Relaxed structures: Ca3ReH7

In Ca3ReH7, every Ca atom was replaced by Mg, Sr or Ba. Each began in the structure of Ca3ReH7, and the atoms and the lattice relaxed within its symmetry.

Mg3ReH7 (P63/mmc), relaxed in PBEsol (GPAW):
{"group": "P6_3/mmc", "cell": {"a": 4.786, "c": 10.601}, "sites": [["H", "2c", "1/3", "2/3", 0.25], ["H", "12k", 0.1704, 0.3408, 0.5974], ["Mg", "2b", 0, 0, 0.25], ["Mg", "4f", "1/3", "2/3", 0.069], ["Re", "2a", 0, 0, 0]]}

Ba3ReH7 (P63/mmc), held on the lattice of Ca3ReH7, relaxed in PBEsol (GPAW):
{"group": "P6_3/mmc", "cell": {"a": 5.15, "c": 12.082}, "sites": [["Ba", "2b", 0, 0, 0.25], ["Ba", "4f", "1/3", "2/3", 0.0673], ["H", "2c", "1/3", "2/3", 0.25], ["H", "12k", 0.1599, 0.3198, 0.5874], ["Re", "2a", 0, 0, 0]]}
